Crystal record: Pb3MgSe2Te2 (R3m)

This crystal was built from Pb3CdSe2Te2 (R3m; itself made from PbTe by substitution) by replacing Cd by Mg.

How was it computed?
PBEsol: plane-wave DFT (our DFT code), gave the structure
HSE06: hybrid DFT (our DFT code), at the PBEsol geometry

Computing times, on virtual CPUs of a shared AMD EPYC server
Method | k-points | One run
PBEsol (our DFT code) | 7×7×7 | 1.7 min on 1 CPU
r2SCAN (our DFT code) | 7×7×7 | 2.3 min on 1 CPU
mBEEF (VASP) | 7×7×7 | not given
HSE06 (our DFT code) | 4×4×4 | 1.8 min on 2 CPUs
B3LYP (our DFT code) | 4×4×4 | 1.8 min on 2 CPUs
One run is the wall time to compute the 8-atom cell from scratch, at fixed geometry with those k-points, plus any analysis of its bands, orbitals and charges, which differs between methods.

Spin-orbit coupling is left out of the properties listed below, though the crystal holds Pb and Te. For the thermal conductivity, force constants were fitted to randomly displaced supercells, with k-meshes of their own, for the phonons' Boltzmann equation with three-phonon, four-phonon and isotope scattering. The crystal is perfect, ordered and at its 0 K volume, and conduction and scattering by electrons are left out. With PBEsol, half of about 90 measured crystals came within a fifth and nine in ten within a factor of 1.7, not counting the softest and most anharmonic, for which no value is given. Heat that tunnels between modes is added, by Wigner's formula. A random alloy can conduct several times less than an ordered one, and tens of times less if its masses differ widely.

What does the calculation predict?
Property | Method and value
Band gap (eV) | PBEsol gives 0.42, HSE06 gives 0.87
Formation energy (eV/atom) | PBEsol gives −0.573
Volume per atom (Å³) | PBEsol gives 28.88
Mean lattice thermal conductivity at 300 K (W/(m K)) | PBEsol gives 0.847

In PBEsol the gap is indirect; the valence edge is mainly Te p, Se p and Pb s. The hybrid B3LYP in our DFT code disagrees on the band gap, giving 1.37 eV. The tight-binding model GFN1-xTB disagrees on the volume per atom, giving 26.20 Å³.

What is known of its stability?
At 0 K, PBEsol finds no imaginary vibration at the zone centre.

Where are the atoms?
The crystal is trigonal (R3m). Its primitive cell in extended XYZ format, in Å:
8
Lattice="-4.3276 0 0 2.1638 -3.7478 0 2.1638 1.2493 14.2427" pbc="T T T"
Se 0 0 11
Se 0 -2.499 3.498
Mg 2.164 -1.249 12.319
Te 0 -2.499 13.992
Te 2.164 -1.249 7.212
Pb 0 -2.499 9.145
Pb 0 0 5.197
Pb -2.164 -1.249 1.727